Relaxed structures: Cd3Hg2SeTe4

One point defect at a time was put into Cd3Hg2SeTe4: Cd vacancy (next to 1 Se and 3 Te); Cd vacancy (next to 4 Te). The perfect cell has 40 atoms. Its lattice was held, and the atoms relaxed.

A neutral Cd vacancy (next to 1 Se and 3 Te) in Cd3Hg2SeTe4 (R3m), 40-atom cell, relaxed in r2SCAN:
{"group": "R3m", "cell": {"a": 9.172, "c": 56.045}, "sites": [["Cd", "3a", 0, 0, 0.2029], ["Cd", "3a", 0, 0, 0.6045], ["Cd", "9b", 0.0152, 0.5076, 0.6051], ["Cd", "9b", 0.1672, 0.3344, 0.5357], ["Cd", "9b", 0.1724, 0.3447, 0.3311], ["Hg", "3a", 0, 0, 0.3975], ["Hg", "3a", 0, 0, 0.7994], ["Hg", "9b", 0.0015, 0.5007, 0.7992], ["Hg", "9b", 0.0042, 0.5021, 0.3945], ["Se", "3a", 0, 0, 0.9537], ["Se", "9b", 0.0008, 0.5004, 0.95], ["Te", "3a", 0, 0, 0.1517], ["Te", "3a", 0, 0, 0.3474], ["Te", "3a", 0, 0, 0.5529], ["Te", "3a", 0, 0, 0.7488], ["Te", "9b", 0.0003, 0.5002, 0.1511], ["Te", "9b", 0.0005, 0.5002, 0.5533], ["Te", "9b", 0.0033, 0.5017, 0.749], ["Te", "9b", 0.1798, 0.3596, 0.6791]]}

A neutral Cd vacancy (next to 1 Se and 3 Te) in Cd3Hg2SeTe4 (R3m), 40-atom cell, relaxed in PBEsol:
{"group": "R3m", "cell": {"a": 9.089, "c": 55.439}, "sites": [["Cd", "3a", 0, 0, 0.2031], ["Cd", "3a", 0, 0, 0.6045], ["Cd", "9b", 0.0162, 0.5081, 0.6053], ["Cd", "9b", 0.1673, 0.3346, 0.5356], ["Cd", "9b", 0.1733, 0.3467, 0.3313], ["Hg", "3a", 0, 0, 0.3974], ["Hg", "3a", 0, 0, 0.7987], ["Hg", "9b", 0.0014, 0.5007, 0.7994], ["Hg", "9b", 0.0021, 0.501, 0.3944], ["Se", "3a", 0, 0, 0.955], ["Se", "9b", 0.0008, 0.5004, 0.95], ["Te", "3a", 0, 0, 0.1518], ["Te", "3a", 0, 0, 0.3472], ["Te", "3a", 0, 0, 0.5528], ["Te", "3a", 0, 0, 0.7481], ["Te", "9b", 0.001, 0.5005, 0.5535], ["Te", "9b", 0.0032, 0.5016, 0.749], ["Te", "9b", 0.167, 0.334, 0.4844], ["Te", "9b", 0.1824, 0.3649, 0.6787]]}

A neutral Cd vacancy (next to 4 Te) in Cd3Hg2SeTe4 (R3m), 40-atom cell, relaxed in r2SCAN:
{"group": "R3m", "cell": {"a": 9.172, "c": 56.045}, "sites": [["Cd", "3a", 0, 0, 0.1023], ["Cd", "3a", 0, 0, 0.4956], ["Cd", "9b", 0.0006, 0.5003, 0.1006], ["Cd", "9b", 0.0022, 0.5011, 0.496], ["Cd", "9b", 0.173, 0.3459, 0.0366], ["Hg", "3a", 0, 0, 0.3027], ["Hg", "3a", 0, 0, 0.8994], ["Hg", "9b", 0.0035, 0.5017, 0.8978], ["Hg", "9b", 0.023, 0.5115, 0.301], ["Se", "3a", 0, 0, 0.4483], ["Se", "9b", 0.0008, 0.5004, 0.4488], ["Te", "3a", 0, 0, 0.0515], ["Te", "3a", 0, 0, 0.2507], ["Te", "3a", 0, 0, 0.6579], ["Te", "3a", 0, 0, 0.8485], ["Te", "9b", 0.0031, 0.5016, 0.2503], ["Te", "9b", 0.0053, 0.5027, 0.6515], ["Te", "9b", 0.1667, 0.3334, 0.1807], ["Te", "9b", 0.179, 0.358, 0.3837]]}

A neutral Cd vacancy (next to 4 Te) in Cd3Hg2SeTe4 (R3m), 40-atom cell, relaxed in PBEsol:
{"group": "R3m", "cell": {"a": 9.089, "c": 55.439}, "sites": [["Cd", "3a", 0, 0, 0.6021], ["Cd", "3a", 0, 0, 0.9951], ["Cd", "9b", 0.0023, 0.5012, 0.996], ["Cd", "9b", 0.1668, 0.3336, 0.9335], ["Cd", "9b", 0.1738, 0.3477, 0.5367], ["Hg", "3a", 0, 0, 0.3998], ["Hg", "3a", 0, 0, 0.8019], ["Hg", "9b", 0.0011, 0.5006, 0.3979], ["Hg", "9b", 0.0235, 0.5118, 0.8017], ["Se", "3a", 0, 0, 0.9476], ["Se", "9b", 0.0009, 0.5004, 0.9486], ["Te", "3a", 0, 0, 0.1593], ["Te", "3a", 0, 0, 0.3487], ["Te", "3a", 0, 0, 0.5512], ["Te", "3a", 0, 0, 0.7503], ["Te", "9b", 0.0034, 0.5017, 0.7508], ["Te", "9b", 0.0042, 0.5021, 0.1517], ["Te", "9b", 0.167, 0.334, 0.6807], ["Te", "9b", 0.1819, 0.3638, 0.8831]]}
